Ba5V3Cr2O15 (Cm)

The starting structure is that of BaVO3 (P-3m1), with the V on one of its sites replaced by Cr.

VASP relaxed the atoms and the lattice in PBE+U, with PBE PAW potentials (O, V_pv, Cr_pv, Ba_sv_GW), a 520 eV cutoff, Gaussian smearing of 0.05 eV, U = 3.25 eV on V d, U = 3.7 eV on Cr d and 5×5×2 k-points along the computed cell's own vectors. r2SCAN was run once at that geometry, with no U, from the same starting spins. Its potential for Cr has the 3p shell in the core. The spins are collinear and spin–orbit coupling is left out, so no moment has an orbital part. An atom's moment is the part within a sphere round it, so the atoms' moments needn't add up to the cell's. In a test, such moments on V to Ni lay typically 0.2 to 0.4 μB from measured ordered moments. In a test, a search of spin orders like the one below ended with antiparallel spins for three in four known antiferromagnets, and with parallel ones for seven in eight ferromagnets.

Computing times, on virtual CPUs of a shared server
Method | k-points | Work | Runs | Total CPU time
PBE+U (VASP) | 5×5×2 | 1 cell of 25 atoms, relaxed | 23 | 23 h
r2SCAN (VASP) | 5×5×2 | 1 cell of 25 atoms, fixed geometry | 1 | 2.5 h
A total includes any relaxation, mostly from another method's geometry, and further runs for band edges, spin states, other properties or references, whose cells and meshes can differ.

The PBE+U formation energy is against the pure elements, each relaxed by the same method but with no U on V or Cr. It includes the fitted corrections of Wang et al. (2021) that the Materials Project uses: −0.687 eV for each O, −1.700 eV for each V and −1.999 eV for each Cr. In a test on known compounds, such values lay typically 0.05 eV per atom from measured enthalpies, and over 0.18 in one case of ten. It doesn't show whether the crystal is stable against other compounds.

The crystal is monoclinic (Cm). Its 25-atom cell in JSON:
{"lattice_angstrom": [[5.7593, -0.0016, 0.0248], [-2.881, 4.9869, -0.0248], [0.0507, -0.0293, 11.7869]], "species": ["O", "O", "O", "O", "O", "O", "O", "O", "O", "O", "O", "O", "O", "O", "O", "V", "V", "V", "Cr", "Cr", "Ba", "Ba", "Ba", "Ba", "Ba"], "fractional": [[0.8519, 0.1471, 0.4027], [0.8531, 0.6966, 0.3992], [0.3025, 0.146, 0.3992], [0.7048, 0.8455, 0.6023], [0.1536, 0.2943, 0.6023], [0.1537, 0.8454, 0.6008], [0.8295, 0.1695, 0.8081], [0.8229, 0.6482, 0.807], [0.3509, 0.1762, 0.807], [0.6572, 0.8323, 0.1955], [0.5042, 0.0383, 0.9948], [0.9608, 0.4949, 0.9948], [0.1668, 0.3419, 0.1955], [0.1698, 0.8293, 0.1873], [0.4687, 0.5304, 0.9977], [0.0014, 0.9977, 0.4992], [0.6796, 0.3195, 0.8964], [0.3365, 0.6625, 0.1036], [0.0014, 0.9977, 0.2815], [0.0071, 0.992, 0.7174], [0.6676, 0.3315, 0.5929], [0.3355, 0.6636, 0.4028], [0.6679, 0.3312, 0.2068], [0.3381, 0.661, 0.7899], [0.0021, 0.997, 0.001]]}

Spin moments in μB, in the same order of atoms:
PBE+U: −0.02 −0.02 −0.02 −0.02 −0.02 −0.02 0.00 0.00 0.00 0.03 0.00 0.00 0.03 −0.02 −0.05 0.08 0.07 1.02 2.84 2.86 0.00 0.00 0.00 0.00 0.00
r2SCAN: −0.01 −0.01 −0.01 −0.01 −0.01 −0.01 0.00 0.02 0.02 0.05 0.00 0.00 0.05 −0.02 −0.06 0.17 0.14 0.99 2.71 2.72 0.00 0.00 0.00 0.00 0.00

Net spin moment of the 25-atom cell: PBE+U gives 7.00 μB, r2SCAN gives 7.01 μB
Formation energy: PBE+U gives −2.816 eV/atom
Volume: PBE+U gives 13.54 Å³ per atom

In PBE+U the state given has parallel spins, and a gap at the computed k-points. Its spins started with sizes of 3 μB on V and 4 μB on Cr. The crystal was first relaxed from a start with parallel spins, and two other patterns of signs were then tried at that geometry. The first state was taken further. The nearest other had antiparallel spins that cancel, and lay 18 meV per atom of Cr or V above it. An order that wasn't tried may lie lower. While the symmetry was kept, the lowest of these states had partly filled d levels and no gap. So it was relaxed again with no symmetry, which lets the d orbitals fill otherwise. That lowered it by 16 meV per atom, and gave the structure and values here. The orders weren't compared again. Any distortions of under 0.02 Å were then averaged out. The crystal started in the space group P-3m1 and ended in Cm. That change may belong to this one state at 0 K, and need not be seen in a sample.